Relaxed structures: Al2NP

In Al2NP, one P atom in 9 was replaced by Si, Ge or Se. All runs used one cell of 36 atoms, in which the atoms and the lattice relaxed.

Ge substituting for P in Al2NP (P3m1), 1 in 9, spin-polarized, relaxed in PBEsol (VASP):
{"group": "R3m", "cell": {"a": 10.296, "c": 17.607}, "sites": [["Al", "3a", 0, 0, 0.1794], ["Al", "3a", 0, 0, 0.5116], ["Al", "3a", 0, 0, 0.8537], ["Al", "9b", 0.2209, 0.4419, 0.6512], ["Al", "9b", 0.222, 0.111, 0.6447], ["Al", "9b", 0.2221, 0.4442, 0.9819], ["Al", "18c", 0.0014, 0.3344, 0.5126], ["Ge", "3a", 0, 0, 0.7176], ["N", "9b", 0.2208, 0.4415, 0.5435], ["N", "9b", 0.2213, 0.4426, 0.2042], ["N", "9b", 0.2217, 0.4434, 0.8738], ["P", "3a", 0, 0, 0.0437], ["P", "3a", 0, 0, 0.376], ["P", "18c", 0.0035, 0.3344, 0.3774]]}
